Relaxed structures from a DFT study of Ni on Be's site in BeO (P63mc)

They can include metastable forms and reference structures, such as a clean host or a free molecule. Learned potentials proposed many of the starting structures, and made any amorphous part.

A periodic cell (Be51NiO52, atomic moments summing to 1.9 μB), relaxed in r2SCAN:
104
Lattice="6.7271 6.991 0 -2.6908 9.3213 0 4.0363 2.3303 8.741" pbc="T T T"
Be 1.363 3.919 0
Be 0.075 10.86 0.001
Be 2.719 10.881 0.002
Be 5.37 10.922 -0.001
Be 1.335 13.185 0.003
Be 4.024 13.229 0
O -0.001 6.214 1.65
O 5.37 6.218 1.65
O -1.345 8.55 1.645
O 5.383 10.881 1.65
O 1.348 3.883 1.653
O 4.031 3.88 1.657
O 2.692 6.216 1.655
O 1.34 8.549 1.651
O 4.03 8.548 1.651
O 0.005 10.874 1.654
O 2.699 10.882 1.656
O 4.031 13.217 1.651
O 6.725 8.546 1.806
Be 2.689 3.104 2.194
Be 1.344 5.44 2.181
Be 4.03 5.432 2.193
Be 0 7.769 2.184
Be 2.686 7.771 2.183
Be 5.365 7.766 2.219
Be -1.334 10.095 2.221
Be 1.351 10.1 2.185
Be 4.042 10.1 2.185
Be 6.726 10.112 2.212
Be 2.69 12.434 2.189
Be 5.38 12.434 2.181
Be 4.033 14.77 2.182
O 1.344 5.443 3.826
O 0 7.767 3.832
O 2.685 7.771 3.831
O 1.349 10.096 3.829
O 4.039 10.098 3.833
O 2.687 12.432 3.846
O 5.383 12.432 3.827
O 4.038 14.764 3.828
O 2.692 3.11 3.851
O 4.032 5.429 3.85
O 5.365 7.763 3.859
O 8.083 7.761 3.86
O 6.722 10.113 3.855
Be 1.336 3.895 4.366
Be 4.035 3.88 4.392
Be 2.682 6.221 4.364
Be 5.384 6.214 4.369
Be 1.342 8.546 4.369
Be 4.028 8.545 4.375
Be 6.725 8.548 4.369
Be 0.004 10.869 4.369
Be 2.692 10.868 4.36
Be 5.376 10.883 4.374
Be 4.045 13.212 4.356
Be 6.728 13.208 4.367
Be 5.384 15.531 4.375
O 2.682 6.226 6.004
O 5.396 6.218 6.006
O 4.035 8.541 6.021
O 6.726 8.549 6.02
O 9.41 8.53 6.007
O 1.341 8.551 6.02
O 2.692 10.857 6.001
O 5.371 10.881 6.021
O 8.05 10.891 6.001
O 4.061 13.215 5.993
O 6.734 13.213 6.016
O 5.38 15.53 6.02
O 4.036 3.877 6.095
Be 4.037 5.491 6.537
Be 1.341 10.103 6.548
Be 9.347 10.07 6.526
Be 2.762 12.397 6.52
Be 2.684 7.778 6.555
Be 5.386 7.771 6.555
Be 8.062 7.756 6.553
Be 4.038 10.088 6.554
Be 6.711 10.102 6.554
Be 5.399 12.433 6.554
Be 8.074 12.435 6.551
Be 4.039 14.755 6.553
Be 6.727 14.763 6.554
O 9.169 9.983 8.138
O 2.943 12.309 8.132
O 6.723 5.419 8.208
O 4.036 5.64 8.154
O 8.036 7.719 8.204
O 2.666 7.807 8.205
O 5.396 7.786 8.204
O 4.055 10.057 8.202
O 6.676 10.099 8.203
O 5.448 12.432 8.206
O 8.089 12.432 8.205
O 6.73 14.764 8.207
O 8.063 17.125 8.206
Ni 4.04 3.814 8.641
Be 4.042 8.532 8.738
Be 9.35 8.5 8.74
Be 6.72 8.551 8.739
Be 2.743 10.829 8.738
Be 5.372 10.874 8.737
Be 8.002 10.872 8.74

A periodic cell (Be51NiO52, charge +2, atomic moments summing to 1.9 μB), relaxed in r2SCAN:
104
Lattice="6.7271 6.991 0 -2.6908 9.3213 0 4.0363 2.3303 8.741" pbc="T T T"
Be 1.419 3.96 0.038
Be 5.346 6.117 0.042
Be 0.004 6.208 0.007
Be 2.687 6.226 0.004
Be -1.32 8.441 0.045
Be 1.331 8.538 0.007
Be 3.929 8.571 0.045
Be 0.107 10.888 0.038
Be 5.314 10.956 0.044
Be 1.349 13.191 0
Be 4.025 13.217 0.002
O 6.727 8.549 1.585
O 2.696 10.872 1.647
O 1.354 3.889 1.654
O 4.034 3.877 1.682
O 0.003 6.211 1.652
O 2.69 6.221 1.652
O 5.377 6.206 1.658
O -1.345 8.531 1.658
O 1.339 8.547 1.652
O 4.022 8.552 1.658
O 0.01 10.874 1.654
O 5.371 10.885 1.657
O 4.037 13.207 1.651
Be 2.67 3.091 2.169
Be 1.344 5.452 2.196
Be 4.023 5.461 2.16
Be 0.009 7.758 2.2
Be 2.673 7.772 2.199
Be 5.339 7.752 2.18
Be -1.307 10.068 2.182
Be 1.36 10.088 2.197
Be 4.031 10.102 2.206
Be 6.721 10.15 2.184
Be 2.722 12.409 2.153
Be 5.386 12.442 2.199
Be 4.039 14.75 2.201
O 2.695 3.11 3.844
O 1.346 5.44 3.836
O 4.035 5.432 3.841
O 0.001 7.767 3.838
O 2.689 7.765 3.837
O 5.385 7.769 3.812
O 8.07 7.771 3.815
O 1.346 10.095 3.836
O 4.032 10.099 3.839
O 6.727 10.091 3.816
O 2.689 12.43 3.841
O 5.38 12.431 3.838
O 4.035 14.755 3.836
Be 4.04 3.882 3.981
Be 1.331 3.897 4.359
Be 2.675 6.223 4.368
Be 5.399 6.22 4.361
Be 1.342 8.54 4.374
Be 4.032 8.545 4.366
Be 6.728 8.543 4.361
Be 0.004 10.858 4.362
Be 2.687 10.858 4.368
Be 5.374 10.877 4.364
Be 4.051 13.212 4.369
Be 6.725 13.21 4.373
Be 5.383 15.53 4.365
O 2.687 6.22 6.014
O 5.388 6.219 6.008
O 1.341 8.549 6.025
O 4.039 8.54 6.016
O 6.729 8.549 6.01
O 9.41 8.54 6.011
O 2.688 10.869 6.015
O 5.378 10.876 6.014
O 8.061 10.878 6.006
O 4.044 13.206 6.017
O 6.735 13.207 6.023
O 5.377 15.532 6.018
O 4.035 3.883 6.532
Be 4.036 5.564 6.537
Be 8.057 7.749 6.543
Be 2.682 7.788 6.547
Be 5.389 7.785 6.543
Be 9.305 10.039 6.534
Be 1.34 10.092 6.546
Be 4.046 10.082 6.545
Be 6.705 10.098 6.545
Be 2.8 12.366 6.54
Be 5.406 12.425 6.547
Be 8.07 12.434 6.548
Be 4.044 14.76 6.546
Be 6.726 14.759 6.55
O 6.72 5.424 8.219
O 4.04 5.661 8.205
O 8.051 7.742 8.209
O 2.674 7.797 8.206
O 5.392 7.787 8.201
O 9.219 9.986 8.203
O 4.042 10.077 8.203
O 6.7 10.097 8.203
O 2.88 12.319 8.208
O 5.417 12.423 8.207
O 8.093 12.422 8.213
O 6.727 14.761 8.215
O 8.063 17.111 8.21
Ni 4.029 3.882 8.47
Be 6.742 13.211 8.74

A periodic cell (Be51NiO52, charge -2), relaxed in r2SCAN:
104
Lattice="6.7271 6.991 0 -2.6908 9.3213 0 4.0363 2.3303 8.741" pbc="T T T"
Be 1.318 3.828 0.001
Be 5.404 6.262 0.004
Be -1.395 8.607 0.007
Be -0.079 10.873 0.011
Be 2.702 10.865 0.002
Ni 0.309 1.37 0.22
O 1.345 3.882 1.677
O 4.034 3.877 1.655
O 0.009 6.193 1.662
O 2.694 6.209 1.659
O 5.369 6.208 1.677
O -1.325 8.491 1.686
O 1.341 8.534 1.66
O 4.015 8.538 1.66
O 0.053 10.873 1.688
O 2.708 10.869 1.659
O 5.377 10.889 1.657
O 4.025 13.207 1.653
O 6.623 8.599 2.022
Be -1.402 10.124 2.062
Be 2.685 3.089 2.19
Be 1.351 5.424 2.183
Be 4.037 5.428 2.185
Be 0 7.752 2.186
Be 2.684 7.764 2.178
Be 5.345 7.765 2.241
Be 1.353 10.088 2.184
Be 4.053 10.087 2.179
Be 6.709 10.121 2.242
Be 2.688 12.422 2.179
Be 5.378 12.428 2.173
Be 4.039 14.77 2.185
O 2.685 3.101 3.841
O 1.342 5.439 3.837
O 4.028 5.424 3.839
O 0.006 7.756 3.843
O 2.685 7.763 3.837
O 1.348 10.076 3.829
O 4.045 10.085 3.833
O 2.689 12.422 3.828
O 5.385 12.43 3.825
O 4.03 14.762 3.831
O 5.331 7.74 3.91
O 8.089 7.749 3.874
O 6.721 10.147 3.913
Be 6.729 8.538 4.343
Be 2.688 10.85 4.342
Be 4.048 13.215 4.344
Be 1.345 3.89 4.394
Be 4.023 3.874 4.378
Be 2.684 6.21 4.369
Be 5.374 6.203 4.389
Be 1.342 8.533 4.376
Be 4.024 8.536 4.401
Be -0.011 10.856 4.369
Be 5.373 10.883 4.396
Be 6.726 13.204 4.378
Be 5.384 15.544 4.368
O 4.04 3.88 6.006
O 2.678 6.22 5.996
O 5.396 6.202 6.013
O 1.339 8.533 6.019
O 4.029 8.534 6.042
O 6.724 8.544 6.03
O 9.424 8.527 6.008
O 2.686 10.827 5.95
O 5.362 10.879 6.037
O 8.058 10.891 6.018
O 4.068 13.224 5.953
O 6.728 13.196 6.023
O 5.389 15.528 6.024
Be 1.346 10.097 6.547
Be 2.726 12.401 6.461
Be 2.681 3.099 6.576
Be 4.035 5.442 6.583
Be 2.685 7.758 6.573
Be 5.386 7.752 6.575
Be 8.075 7.768 6.564
Be 4.019 10.093 6.586
Be 6.721 10.096 6.566
Be 5.37 12.432 6.581
Be 8.081 12.427 6.565
Be 4.041 14.749 6.552
Be 6.725 14.749 6.559
O 2.995 12.249 7.948
O 4.015 5.642 8.126
O 9.22 10.003 8.12
O 6.74 5.433 8.19
O 8.06 7.732 8.211
O 2.662 7.795 8.211
O 5.401 7.775 8.217
O 4.052 10.046 8.217
O 6.691 10.094 8.209
O 5.438 12.427 8.216
O 8.078 12.428 8.207
O 6.73 14.753 8.207
O 8.06 17.075 8.186
Be 4.042 8.531 8.739
Be 6.731 8.539 8.733
Be 5.363 10.871 8.733
Be 8.076 10.856 8.729
Be 9.434 13.202 8.731
Be 5.373 15.525 8.734
Be 8.066 15.55 8.736

A periodic cell (Be51NiO52, charge -1, atomic moments summing to 1 μB), relaxed in r2SCAN:
104
Lattice="6.7271 6.991 0 -2.6908 9.3213 0 4.0363 2.3303 8.741" pbc="T T T"
Be 2.717 10.867 -0.001
Be 1.329 13.179 0
O 1.346 3.878 1.663
O 4.033 3.866 1.659
O -0.002 6.205 1.656
O 2.695 6.212 1.659
O 5.372 6.206 1.663
O -1.343 8.539 1.657
O 1.34 8.54 1.655
O 4.034 8.54 1.659
O 0.004 10.862 1.66
O 2.702 10.871 1.657
O 5.383 10.877 1.659
O 4.029 13.207 1.656
O 6.726 8.539 1.914
Be 2.683 3.092 2.19
Be 1.346 5.43 2.179
Be 4.035 5.424 2.187
Be -0.004 7.761 2.183
Be 2.692 7.767 2.182
Be 5.38 7.762 2.221
Be -1.347 10.091 2.224
Be 1.349 10.092 2.182
Be 4.049 10.088 2.186
Be 6.725 10.093 2.222
Be 2.69 12.422 2.192
Be 5.379 12.424 2.185
Be 4.035 14.766 2.183
O 2.69 3.1 3.848
O 1.345 5.437 3.828
O 4.034 5.423 3.844
O 0.001 7.757 3.838
O 2.688 7.764 3.834
O 1.349 10.087 3.83
O 4.041 10.088 3.84
O 2.688 12.422 3.845
O 5.382 12.424 3.836
O 4.039 14.755 3.832
O 5.358 7.75 3.879
O 8.091 7.747 3.883
O 6.725 10.117 3.88
Be 1.342 3.888 4.379
Be 4.032 3.875 4.398
Be 2.686 6.212 4.365
Be 5.384 6.205 4.379
Be 1.345 8.537 4.37
Be 4.032 8.535 4.387
Be 6.725 8.54 4.371
Be 0.005 10.861 4.379
Be 2.692 10.858 4.365
Be 5.378 10.873 4.386
Be 4.041 13.204 4.365
Be 6.728 13.198 4.371
Be 5.385 15.525 4.383
O 2.674 6.225 5.996
O 5.405 6.212 6.007
O 1.337 8.538 6.017
O 4.033 8.532 6.032
O 6.733 8.544 6.029
O 9.419 8.518 6.008
O 2.69 10.843 5.995
O 5.37 10.873 6.031
O 8.057 10.886 6.007
O 4.06 13.206 5.995
O 6.732 13.203 6.017
O 5.386 15.518 6.026
O 4.04 3.877 6.066
Be 2.741 12.392 6.546
Be 2.647 3.077 6.557
Be 4.037 5.484 6.553
Be 2.681 7.768 6.568
Be 5.391 7.763 6.566
Be 8.071 7.752 6.565
Be 1.343 10.093 6.556
Be 4.033 10.083 6.57
Be 6.722 10.097 6.566
Be 5.392 12.426 6.568
Be 8.078 12.426 6.557
Be 4.038 14.745 6.559
Be 6.728 14.75 6.565
O 4.033 5.728 8.114
O 9.162 9.948 8.116
O 2.958 12.264 8.107
O 6.723 5.414 8.204
O 8.046 7.708 8.211
O 2.657 7.812 8.212
O 5.413 7.795 8.209
O 4.054 10.043 8.21
O 6.681 10.098 8.21
O 5.445 12.424 8.212
O 8.088 12.427 8.204
O 6.726 14.752 8.215
O 8.062 17.094 8.203
Ni 4.059 3.877 8.727
Be 5.38 6.226 8.736
Be 4.045 8.525 8.738
Be 6.733 8.547 8.738
Be 9.387 8.532 8.737
Be 2.711 10.854 8.733
Be 5.37 10.865 8.737
Be 8.052 10.857 8.734
Be 4.06 13.177 8.736
Be 9.423 13.232 8.735
Be 8.06 15.553 8.74

A periodic cell (Be51NiO52, charge +1, atomic moments summing to 2.8 μB), relaxed in r2SCAN:
104
Lattice="6.7271 6.991 0 -2.6908 9.3213 0 4.0363 2.3303 8.741" pbc="T T T"
Be 1.393 3.944 0.011
Be 5.341 6.143 0.011
Be 0.004 6.213 0.001
Be 2.689 6.221 0.001
Be -1.317 8.475 0.009
Be 1.34 8.54 0.001
Be 3.96 8.555 0.01
Be 0.077 10.875 0.011
Be 2.704 10.88 0.003
Be 5.34 10.942 0.011
Be 1.343 13.189 0.003
Be 4.025 13.212 0.003
O 1.344 3.882 1.65
O 0 6.213 1.649
O 5.376 6.216 1.649
O -1.346 8.549 1.645
O 1.341 8.545 1.649
O 4.038 8.544 1.647
O -0.003 10.871 1.649
O 5.387 10.877 1.647
O 4.031 3.879 1.654
O 2.693 6.215 1.652
O 2.696 10.876 1.652
O 4.031 13.211 1.652
O 6.725 8.546 1.77
Be 2.693 3.106 2.196
Be 1.346 5.447 2.187
Be 4.028 5.429 2.192
Be 5.34 7.746 2.234
Be 0.004 7.762 2.19
Be 2.681 7.768 2.187
Be -1.309 10.074 2.234
Be 1.354 10.094 2.187
Be 4.037 10.101 2.19
Be 6.727 10.145 2.234
Be 2.689 12.428 2.189
Be 5.379 12.439 2.187
Be 4.036 14.759 2.191
O 2.692 3.107 3.847
O 1.344 5.44 3.829
O 4.034 5.433 3.845
O 0 7.765 3.833
O 2.689 7.771 3.83
O 1.346 10.095 3.828
O 4.039 10.097 3.831
O 2.688 12.43 3.844
O 5.382 12.428 3.83
O 4.037 14.76 3.831
O 5.371 7.764 3.852
O 8.078 7.76 3.853
O 6.725 10.109 3.852
Be 1.341 3.895 4.368
Be 4.036 3.883 4.365
Be 2.682 6.223 4.358
Be 5.388 6.212 4.368
Be 1.342 8.543 4.368
Be 4.027 8.547 4.378
Be 6.726 8.546 4.376
Be 0.005 10.866 4.366
Be 2.691 10.865 4.356
Be 5.373 10.881 4.378
Be 4.045 13.208 4.356
Be 6.726 13.206 4.369
Be 5.384 15.525 4.377
O 2.683 6.225 6.006
O 5.394 6.22 6.01
O 1.34 8.55 6.02
O 4.035 8.541 6.022
O 6.73 8.548 6.02
O 9.414 8.532 6.008
O 2.69 10.862 6.003
O 5.374 10.878 6.023
O 8.063 10.883 6.011
O 4.047 13.207 6.004
O 6.731 13.207 6.019
O 5.379 15.53 6.023
O 4.035 3.884 6.076
Be 2.645 3.08 6.49
Be 4.037 5.491 6.488
Be 2.682 7.781 6.546
Be 5.387 7.777 6.548
Be 8.065 7.756 6.55
Be 1.343 10.095 6.546
Be 4.038 10.089 6.548
Be 6.715 10.1 6.546
Be 2.735 12.401 6.484
Be 5.394 12.43 6.547
Be 8.071 12.435 6.544
Be 4.041 14.755 6.547
Be 6.726 14.758 6.552
O 6.717 5.422 8.21
O 4.038 5.606 8.154
O 8.051 7.739 8.207
O 2.677 7.796 8.203
O 5.391 7.786 8.204
O 9.271 10.014 8.155
O 4.046 10.08 8.202
O 6.705 10.098 8.201
O 2.831 12.347 8.151
O 5.414 12.426 8.205
O 8.089 12.426 8.207
O 6.727 14.758 8.208
O 8.065 17.103 8.21
Ni 4.031 3.885 8.686

A periodic cell (Be51NiO52, charge -2), relaxed in r2SCAN:
104
Lattice="6.7271 6.991 0 -2.6908 9.3213 0 4.0363 2.3303 8.741" pbc="T T T"
Be 1.315 3.815 0.004
Be -0.081 10.878 0.006
Ni 0.126 1.617 0.234
O 1.355 3.903 1.681
O 4.033 3.875 1.655
O 0 6.21 1.658
O 2.695 6.222 1.661
O 5.369 6.21 1.668
O -1.336 8.531 1.663
O 1.337 8.544 1.657
O 4.024 8.544 1.667
O 0.022 10.868 1.679
O 2.702 10.875 1.657
O 5.376 10.891 1.664
O 4.03 13.214 1.655
O 6.694 8.529 2.084
Be 2.678 3.096 2.188
Be 1.347 5.439 2.18
Be 4.036 5.432 2.178
Be -0.005 7.765 2.18
Be 2.687 7.776 2.178
Be 5.363 7.763 2.231
Be -1.364 10.104 2.186
Be 1.349 10.097 2.18
Be 4.053 10.092 2.185
Be 6.724 10.083 2.188
Be 2.691 12.428 2.179
Be 5.38 12.428 2.179
Be 4.036 14.776 2.179
O 2.687 3.103 3.841
O 1.343 5.448 3.83
O 4.027 5.427 3.831
O 0.002 7.76 3.841
O 2.681 7.772 3.834
O 1.355 10.088 3.829
O 4.044 10.094 3.841
O 2.689 12.426 3.828
O 5.379 12.437 3.833
O 4.036 14.765 3.827
O 5.329 7.743 3.912
O 8.109 7.742 3.9
O 6.721 10.146 3.905
Be 6.725 8.547 4.343
Be 1.337 3.894 4.383
Be 4.027 3.878 4.379
Be 2.681 6.219 4.36
Be 5.377 6.21 4.382
Be 1.342 8.541 4.373
Be 4.025 8.539 4.399
Be 0.004 10.863 4.381
Be 2.694 10.861 4.358
Be 5.382 10.884 4.393
Be 4.04 13.215 4.357
Be 6.725 13.204 4.373
Be 5.386 15.537 4.386
O 4.038 3.882 6.007
O 2.667 6.23 5.98
O 5.406 6.212 5.998
O 1.337 8.54 6.018
O 4.026 8.539 6.042
O 9.428 8.531 6.007
O 6.732 8.55 6.035
O 2.687 10.844 5.977
O 5.363 10.886 6.039
O 8.062 10.897 6.009
O 4.055 13.218 5.977
O 6.724 13.208 6.019
O 5.389 15.525 6.029
Be 4.035 5.461 6.534
Be 2.713 12.412 6.525
Be 2.678 3.103 6.568
Be 2.683 7.762 6.576
Be 5.39 7.76 6.574
Be 8.078 7.77 6.565
Be 1.344 10.101 6.554
Be 4.024 10.095 6.58
Be 6.726 10.106 6.568
Be 5.372 12.437 6.58
Be 8.076 12.431 6.557
Be 4.036 14.752 6.555
Be 6.726 14.756 6.566
O 2.92 12.278 8.042
O 4.023 5.708 8.051
O 9.215 9.984 8.103
O 6.742 5.435 8.189
O 8.056 7.732 8.211
O 2.659 7.805 8.213
O 5.404 7.787 8.215
O 4.048 10.061 8.214
O 6.694 10.102 8.211
O 5.42 12.435 8.217
O 8.073 12.436 8.197
O 6.728 14.758 8.213
O 8.063 17.089 8.195
Be 4.041 8.531 8.733
Be 6.728 8.548 8.734
Be 9.425 8.585 8.736
Be 2.671 10.91 8.731
Be 5.371 10.878 8.732
Be 8.108 10.869 8.734
Be 6.737 13.198 8.738
Be 9.442 13.175 8.734
Be 5.37 15.528 8.735
Be 8.068 15.553 8.737

A periodic cell (Be51NiO52, charge -2), relaxed in r2SCAN:
104
Lattice="6.7271 6.991 0 -2.6908 9.3213 0 4.0363 2.3303 8.741" pbc="T T T"
Be 5.351 6.147 0
Be 4.118 8.589 0
Be 5.397 10.801 0.001
O 4.033 3.876 1.648
O -1.347 8.548 1.647
O -0.002 10.875 1.647
O 2.688 10.882 1.647
O 4.034 13.212 1.646
O 1.362 3.903 1.653
O 0.006 6.217 1.651
O 2.7 6.23 1.652
O 5.378 6.201 1.657
O 1.336 8.549 1.653
O 4.025 8.555 1.677
O 5.377 10.895 1.676
O 6.742 8.542 1.895
Be 2.679 3.1 2.179
Be 1.353 5.444 2.178
Be 4.038 5.441 2.178
Be -0.009 7.774 2.168
Be 2.696 7.782 2.176
Be 5.404 7.784 2.18
Be -1.358 10.108 2.193
Be 1.34 10.104 2.169
Be 4.046 10.101 2.18
Be 6.732 10.081 2.175
Be 2.696 12.43 2.172
Be 5.384 12.431 2.174
Be 4.038 14.771 2.174
O 2.692 3.103 3.82
O 4.034 5.439 3.816
O 1.35 5.45 3.825
O 0.006 7.769 3.825
O 2.688 7.774 3.833
O 1.355 10.094 3.818
O 4.045 10.099 3.837
O 2.707 12.421 3.806
O 5.384 12.438 3.83
O 4.042 14.764 3.822
O 5.361 7.76 3.87
O 8.101 7.75 3.869
O 6.73 10.126 3.872
Be 4.047 3.879 4.344
Be 1.348 3.891 4.372
Be 2.694 6.218 4.37
Be 5.381 6.217 4.374
Be 1.349 8.546 4.369
Be 4.039 8.542 4.381
Be 6.734 8.549 4.35
Be 0.009 10.872 4.375
Be 2.697 10.869 4.361
Be 5.39 10.881 4.378
Be 4.04 13.213 4.359
Be 6.729 13.209 4.364
Be 5.387 15.535 4.374
O 4.079 3.863 5.931
O 2.681 6.224 5.995
O 5.412 6.22 5.993
O 1.342 8.542 6.011
O 4.039 8.539 6.028
O 9.433 8.526 5.99
O 6.744 8.559 6.021
O 2.695 10.851 5.99
O 5.374 10.885 6.025
O 8.073 10.899 6
O 4.055 13.214 5.987
O 6.721 13.217 6.001
O 5.388 15.529 6.014
Be 4.031 14.756 6.547
Be 2.702 3.137 6.601
Be 4.024 5.425 6.598
Be 2.691 7.761 6.575
Be 5.4 7.769 6.559
Be 8.085 7.772 6.557
Be 1.343 10.105 6.55
Be 4.033 10.096 6.564
Be 6.742 10.117 6.569
Be 2.701 12.421 6.557
Be 5.379 12.438 6.559
Be 8.079 12.436 6.554
Be 6.727 14.761 6.555
O 4.122 5.844 8.115
O 9.122 9.835 8.122
O 2.846 12.329 8.119
O 6.728 5.428 8.196
O 8.032 7.693 8.206
O 2.66 7.815 8.206
O 5.431 7.85 8.204
O 4.04 10.081 8.203
O 6.689 10.136 8.205
O 5.393 12.442 8.202
O 8.005 12.49 8.173
O 6.717 14.768 8.205
O 8.065 17.082 8.197
Ni 3.681 4.105 8.554
Be 5.431 6.286 8.739
Be 4.035 8.543 8.724
Be 6.748 8.594 8.725
Be 2.686 10.902 8.718
Be 5.373 10.884 8.727
Be 3.995 13.187 8.719
Be 6.71 13.216 8.729
Be 5.363 15.51 8.73
Be 8.075 15.545 8.728

A periodic cell (Be111NiO112, atomic moments summing to 1.9 μB), relaxed in r2SCAN:
224
Lattice="-1.3454 11.6517 -4.3705 -9.4179 6.991 4.3705 9.4179 -2.3303 8.741" pbc="T T T"
O -1.345 8.547 -2.725
O -2.698 10.872 -2.724
O 0.007 10.872 -2.723
O -4.049 13.202 -2.717
Be -1.345 10.101 -2.191
Be -2.707 12.423 -2.155
O -0.002 3.306 -0.588
O -1.365 5.472 -0.536
O -2.694 7.778 -0.538
O 0.001 7.776 -0.536
O -4.038 10.097 -0.537
O -1.346 10.102 -0.537
O 1.347 10.097 -0.537
O -5.383 12.422 -0.534
O -2.704 12.418 -0.512
O -6.716 14.742 -0.535
Ni 0 1.485 -0.109
Be -1.363 3.925 0
Be -2.699 6.23 0
Be 0 6.225 -0.004
Be -4.035 8.547 -0.003
Be -1.345 8.549 -0.004
Be 1.347 8.546 -0.002
Be -5.38 10.872 -0.001
Be -2.693 10.87 0.006
Be 0.002 10.87 0.006
Be -6.724 13.197 -0.002
Be -4.04 13.202 0.007
Be -1.346 13.202 0
Be -8.057 15.51 0
Be -5.374 15.528 -0.002
Be -9.356 17.818 -0.003
O -4.036 3.881 1.649
O 0.001 6.213 1.649
O -4.023 8.546 1.646
O -1.341 8.544 1.648
O 1.345 8.543 1.65
O -6.699 8.551 1.627
O -8.06 10.884 1.636
O -5.376 10.876 1.65
O 2.677 10.876 1.646
O -6.722 13.206 1.648
O -5.38 15.534 1.648
O -1.347 3.884 1.652
O 1.346 3.884 1.652
O -5.377 6.212 1.651
O -2.69 6.216 1.652
O 2.693 6.214 1.653
O 4.032 8.543 1.651
O -2.689 10.872 1.655
O -0.004 10.872 1.654
O -9.419 13.205 1.65
O -4.037 13.205 1.655
O -1.346 13.203 1.651
O -8.069 15.529 1.652
O 0 1.549 1.798
Be 1.361 0.771 2.215
Be -2.69 3.104 2.185
Be 0 3.115 2.212
Be 2.69 3.103 2.184
Be -4.03 5.434 2.185
Be -1.344 5.438 2.185
Be 1.346 5.437 2.185
Be 4.033 5.429 2.185
Be -5.356 7.767 2.184
Be -2.682 7.768 2.186
Be 0.001 7.766 2.183
Be 2.686 7.765 2.186
Be -6.719 10.099 2.179
Be -4.032 10.098 2.186
Be -1.346 10.096 2.188
Be 1.337 10.096 2.186
Be 4.012 10.098 2.184
Be -8.066 12.438 2.184
Be -5.38 12.428 2.187
Be -2.69 12.427 2.185
Be -0.002 12.427 2.185
Be -9.417 14.76 2.184
Be -6.723 14.758 2.185
Be -4.038 14.757 2.186
Be -8.066 17.084 2.185
O 4.041 0.775 3.836
O -2.685 3.101 3.838
O 2.687 3.099 3.838
O 5.381 3.105 3.836
O -6.69 5.387 3.833
O -4.021 5.428 3.836
O -1.34 5.435 3.837
O 1.344 5.434 3.837
O 4.026 5.42 3.836
O -7.813 7.65 3.766
O 5.347 7.718 3.833
O -5.308 7.764 3.834
O -2.667 7.765 3.837
O 0.002 7.762 3.836
O 2.678 7.759 3.837
O 6.468 9.982 3.766
O -6.721 10.097 3.832
O -4.029 10.099 3.837
O -1.349 10.096 3.84
O 1.323 10.094 3.837
O 3.963 10.095 3.834
O -5.379 12.43 3.836
O -2.689 12.428 3.837
O -0.003 12.428 3.837
O -8.053 12.463 3.835
O -6.721 14.768 3.835
O -4.04 14.757 3.833
O 1.358 0.767 3.858
O 0.001 3.117 3.86
Be 4.034 -0.777 4.368
Be 2.695 1.549 4.378
Be 5.382 1.553 4.368
Be -1.345 3.885 4.378
Be 1.347 3.884 4.378
Be 4.031 3.874 4.369
Be -5.358 6.205 4.365
Be -2.68 6.211 4.37
Be 0.002 6.211 4.372
Be 2.686 6.207 4.37
Be 5.367 6.189 4.37
Be -6.642 8.536 4.371
Be -4.001 8.544 4.371
Be -1.335 8.542 4.372
Be 1.338 8.541 4.371
Be 4.015 8.536 4.364
Be 6.667 8.497 4.367
Be -8.057 10.916 4.37
Be -5.376 10.876 4.367
Be -2.69 10.876 4.37
Be -0.01 10.874 4.371
Be 2.656 10.874 4.372
Be 5.297 10.866 4.372
Be -6.718 13.22 4.371
Be -4.035 13.202 4.368
Be -1.346 13.205 4.369
Be 1.343 13.204 4.368
Be -5.381 15.539 4.369
Be -2.693 15.525 4.362
O 6.699 -0.769 5.998
O 2.69 1.553 6.025
O 5.376 1.556 6.019
O -1.347 3.885 6.029
O 1.348 3.885 6.029
O 4.035 3.88 6.019
O 6.723 3.888 6.017
O -5.376 6.212 6.017
O -2.686 6.213 6.024
O 0.002 6.212 6.027
O 2.689 6.211 6.023
O 5.378 6.209 6.02
O -6.715 8.541 6.023
O -4.026 8.545 6.023
O -1.34 8.543 6.025
O 1.342 8.542 6.024
O 4.032 8.541 6.016
O -5.381 10.87 6.019
O -2.69 10.873 6.021
O -0.004 10.874 6.022
O 2.682 10.871 6.024
O -4.041 13.194 6.017
O -1.346 13.202 6.022
O 1.349 13.195 6.017
O -2.7 15.514 6.003
Be 6.719 0.779 6.55
Be -1.345 14.756 6.547
Be 4.032 0.777 6.556
Be 0 3.104 6.553
Be 2.692 3.105 6.556
Be 5.38 3.108 6.554
Be 8.065 3.117 6.554
Be -4.034 5.434 6.551
Be -1.342 5.437 6.561
Be 1.345 5.436 6.561
Be 4.036 5.432 6.553
Be 6.725 5.44 6.553
Be -5.371 7.765 6.557
Be -2.687 7.767 6.554
Be 0.001 7.763 6.561
Be 2.69 7.766 6.551
Be 5.375 7.763 6.555
Be -4.035 10.097 6.556
Be -1.346 10.098 6.555
Be 1.34 10.096 6.556
Be 4.027 10.093 6.557
Be -2.692 12.425 6.554
Be 0 12.426 6.555
Be 2.693 12.421 6.555
Be -4.049 14.741 6.552
O 4.03 0.778 8.207
O 6.72 0.775 8.203
O 0 3.105 8.201
O 2.693 3.106 8.204
O 5.379 3.11 8.206
O -4.039 5.437 8.199
O -1.343 5.438 8.219
O 1.344 5.438 8.219
O 4.039 5.434 8.201
O -2.692 7.769 8.2
O 0 7.76 8.22
O 2.693 7.768 8.198
O -1.346 10.098 8.204
O 1.343 10.096 8.205
O -2.691 12.426 8.205
O 0.001 12.425 8.206
O -1.344 14.775 8.203
Be 5.376 1.556 8.738
Be 1.347 3.874 8.732
Be 4.037 3.884 8.74
Be -2.701 6.218 8.73
Be 2.702 6.218 8.73
Be -1.351 8.547 8.735
Be 1.351 8.546 8.735
Be -2.691 10.874 8.738
Be -0.002 10.872 8.74
Be -1.345 13.205 8.737
Be 0 6.21 8.76
O 1.354 3.862 10.374
O -1.359 8.553 10.377
O 0 6.203 10.461
Be 2.704 3.089 10.923
Be -1.418 5.404 10.895
Be 1.418 5.404 10.896
Be 0 7.82 10.906
